Relaxed structures: Ag4Sn2Se5

Films of Ag4Sn2Se5 with (10-11) faces were cut to different thicknesses. Each has the bulk's composition, and bare surfaces. Indices refer to the conventional cell of the ordered crystal (R-3m). The in-plane lattice was held at the bulk's, and all atoms relaxed.

Ag4Sn2Se5 (R-3m), relaxed in PBEsol:
{"group": "R-3m", "cell": {"a": 4.146, "c": 53.916}, "sites": [["Ag", "6c", 0, 0, 0.0856], ["Ag", "6c", 0, 0, 0.184], ["Se", "3a", 0, 0, 0], ["Se", "6c", 0, 0, 0.1324], ["Se", "6c", 0, 0, 0.2694], ["Sn", "6c", 0, 0, 0.366]]}

Ag4Sn2Se5 (R-3m), relaxed in r2SCAN+D3(BJ)-ATM:
{"group": "R-3m", "cell": {"a": 4.164, "c": 54.691}, "sites": [["Ag", "6c", 0, 0, 0.0861], ["Ag", "6c", 0, 0, 0.1844], ["Se", "3a", 0, 0, 0], ["Se", "6c", 0, 0, 0.1325], ["Se", "6c", 0, 0, 0.2705], ["Sn", "6c", 0, 0, 0.3657]]}

The (10-11) surface of Ag4Sn2Se5 (R-3m), 3.6 Å film, relaxed in r2SCAN:
11
Lattice="18.4451 0.014 0 -0.4789 4.1618 0 0 0 15.622" pbc="T T F"
Sn 16.08 3.959 6.784
Se 10.777 1.24 6.912
Se 3.287 0.378 7.081
Ag 9.418 3.192 7.596
Ag 4.39 2.614 7.677
Se 17.965 2.067 7.811
Ag 13.094 1.507 7.945
Ag 8.066 0.928 8.026
Se 14.197 3.742 8.541
Se 6.707 2.88 8.71
Sn 1.404 0.162 8.838

The (10-11) surface of Ag4Sn2Se5 (R-3m), 3.6 Å film, relaxed in PBEsol:
11
Lattice="18.1302 -0.0005 0 -0.474 4.119 0 0 0 15.622" pbc="T T F"
Sn 15.775 3.902 6.807
Se 10.589 1.219 6.86
Se 3.287 0.378 7.049
Ag 9.253 3.152 7.565
Ag 4.336 2.586 7.681
Se 17.656 2.032 7.811
Ag 12.846 1.478 7.941
Ag 7.929 0.912 8.057
Se 13.895 3.686 8.573
Sn 1.408 0.162 8.815
Se 6.593 2.845 8.762

The (10-11) surface of Ag4Sn2Se5 (R-3m), 3.6 Å film, relaxed in r2SCAN+D3(BJ)-ATM:
11
Lattice="18.386 0.02 0 -0.476 4.1366 0 0 0 15.622" pbc="T T F"
Sn 16.026 3.94 6.775
Se 10.759 1.238 6.878
Se 3.263 0.375 7.064
Ag 9.397 3.177 7.597
Ag 4.375 2.599 7.684
Se 17.908 2.061 7.811
Ag 13.054 1.502 7.938
Ag 8.032 0.924 8.025
Se 14.167 3.726 8.558
Se 6.67 2.863 8.744
Sn 1.404 0.162 8.848

The (10-11) surface of Ag4Sn2Se5 (R-3m), 7.2 Å film, relaxed in r2SCAN:
22
Lattice="18.4451 0.014 0 -0.4789 4.1618 0 0 0 19.2041" pbc="T T F"
Sn 16.632 4.022 6.408
Se 11.341 1.305 7.307
Se 3.428 0.394 7.565
Se -0.22 2.083 7.59
Ag 4.652 2.644 7.755
Se 7.143 2.93 7.885
Ag 8.856 1.019 7.99
Se 14.711 3.801 8.287
Ag 10.468 3.313 8.763
Sn 1.454 0.167 9.432
Ag 12.66 1.457 9.457
Ag 4.822 0.555 9.747
Sn 16.028 1.844 9.773
Ag 6.536 2.861 10.442
Se 2.293 2.372 10.918
Ag 8.626 0.993 11.214
Se 9.861 3.243 11.319
Ag 12.352 3.53 11.449
Se 14.055 1.617 11.639
Se 17.224 4.09 11.614
Se 6.142 0.707 11.897
Sn 0.371 2.151 12.796

The (10-11) surface of Ag4Sn2Se5 (R-3m), 7.2 Å film, relaxed in PBEsol:
22
Lattice="18.1302 -0.0005 0 -0.474 4.119 0 0 0 19.2041" pbc="T T F"
Sn 16.353 3.969 6.43
Se 11.161 1.284 7.309
Se 3.385 0.389 7.562
Se -0.17 2.067 7.614
Ag 4.564 2.612 7.834
Se 7.036 2.896 7.922
Ag 8.72 1.003 8.081
Se 14.402 3.744 8.289
Ag 10.319 3.274 8.764
Sn 1.406 0.162 9.447
Ag 12.521 1.441 9.406
Ag 4.662 0.536 9.798
Sn 15.776 1.815 9.757
Ag 6.389 2.822 10.44
Se 2.307 2.352 10.915
Ag 8.462 0.974 11.123
Se 9.672 3.2 11.282
Ag 12.145 3.484 11.37
Se 13.798 1.588 11.642
Se 16.878 4.029 11.59
Se 6.022 0.693 11.895
Sn 0.355 2.128 12.775

The (10-11) surface of Ag4Sn2Se5 (R-3m), 7.2 Å film, relaxed in r2SCAN+D3(BJ)-ATM:
22
Lattice="18.386 0.02 0 -0.476 4.1366 0 0 0 19.2041" pbc="T T F"
Sn 16.584 4.004 6.419
Se 11.321 1.303 7.312
Se 3.392 0.39 7.556
Se -0.204 2.072 7.612
Ag 4.632 2.629 7.76
Se 7.122 2.915 7.877
Ag 8.84 1.017 8.02
Se 14.656 3.782 8.288
Ag 10.449 3.298 8.781
Sn 1.449 0.167 9.431
Ag 12.639 1.454 9.458
Ag 4.788 0.551 9.746
Sn 15.978 1.839 9.773
Ag 6.502 2.844 10.423
Se 2.296 2.36 10.916
Ag 8.587 0.988 11.185
Se 9.829 3.227 11.327
Ag 12.319 3.513 11.444
Se 14.035 1.615 11.648
Se 17.155 4.07 11.592
Se 6.106 0.703 11.892
Sn 0.367 2.138 12.785
